Crystal record: FeSnVO6 (P42nm)

The starting structure is that of FeVSbO6 (P42nm), with Sb replaced by Sn.

Method
VASP relaxed the atoms and the lattice in PBE+U, with PBE PAW potentials (O, V_pv, Fe_pv, Sn_d), a 520 eV cutoff, Gaussian smearing of 0.05 eV, U = 3.25 eV on V d, U = 5.3 eV on Fe d and 5×5×3 k-points along the computed cell's own vectors. r2SCAN was run once at that geometry, with no U, from the same starting spins. The spins are collinear and spin–orbit coupling is left out, so no moment has an orbital part. An atom's moment is the part within a sphere round it, so the atoms' moments needn't add up to the cell's. In a test, such moments on V to Ni lay typically 0.2 to 0.4 μB from measured ordered moments. In a test, a search of spin orders like the one below ended with antiparallel spins for three in four known antiferromagnets, and with parallel ones for seven in eight ferromagnets.

Computing times, on virtual CPUs of a shared Intel Xeon server
Method | k-points | Work | Runs | Total CPU time
PBE+U (VASP) | 5×5×3 | 1 cell of 18 atoms, relaxed | 5 | 39 min
r2SCAN (VASP) | 5×5×3 | 1 cell of 18 atoms, fixed geometry | 1 | 27 min
A total includes any relaxation, mostly from another method's geometry, and further runs for band edges, spin states, other properties or references, whose cells and meshes can differ.

The PBE+U formation energy is against the pure elements, each relaxed by the same method but with no U on V or Fe. It includes the fitted corrections of Wang et al. (2021) that the Materials Project uses: −0.687 eV for each O, −1.700 eV for each V and −2.256 eV for each Fe. In a test on known compounds, such values lay typically 0.05 eV per atom from measured enthalpies, and over 0.18 in one case of ten. It doesn't show whether the crystal is stable against other compounds.

Structure
The crystal is tetragonal (P42nm). Its 18-atom cell in extended XYZ format, in Å:
18
Lattice="4.6883 0 0 0 4.6883 0 0 0 9.1567" pbc="T T T"
O 3.248 1.44 1.412
O 1.44 3.248 1.412
O 3.784 3.784 5.99
O 0.904 0.904 5.99
O 3.319 1.369 4.611
O 1.369 3.319 4.611
O 3.713 3.713 0.033
O 0.975 0.975 0.033
O 3.217 1.471 7.718
O 1.471 3.217 7.718
O 3.815 3.815 3.139
O 0.873 0.873 3.139
V 2.344 2.344 9.145
V 0 0 4.567
Fe 0 0 1.517
Fe 2.344 2.344 6.096
Sn 0 0 7.642
Sn 2.344 2.344 3.063

Spin moments in μB, in the same order of atoms:
PBE+U: 0.06 0.06 −0.06 −0.06 −0.07 −0.07 0.07 0.07 −0.06 −0.06 0.06 0.06 0.03 −0.03 4.30 −4.30 −0.01 0.01
r2SCAN: 0.08 0.08 −0.08 −0.08 −0.10 −0.10 0.10 0.10 −0.07 −0.07 0.07 0.07 0.02 −0.02 4.10 −4.10 0.00 0.00

Results
Property | Method and value
Net spin moment of the 18-atom cell | PBE+U gives 0.00 μB, r2SCAN gives 0.00 μB
Formation energy | PBE+U gives −2.004 eV/atom
Volume | PBE+U gives 11.18 Å³ per atom

In PBE+U the state given has antiparallel spins that cancel, and a gap at the computed k-points. Its spins started with sizes of 5 μB on Fe. The crystal was first relaxed from a start with parallel spins, and one other pattern of signs was then tried at that geometry. That lay 7 meV per atom of Fe below the first state, so it was relaxed in its turn and is the one given. The first had parallel spins, with a net moment of 10.00 μB for this cell. So small a difference leaves the true order open. The relaxation kept the symmetry of the atoms and their starting spins. Any distortions of under 0.02 Å were then averaged out.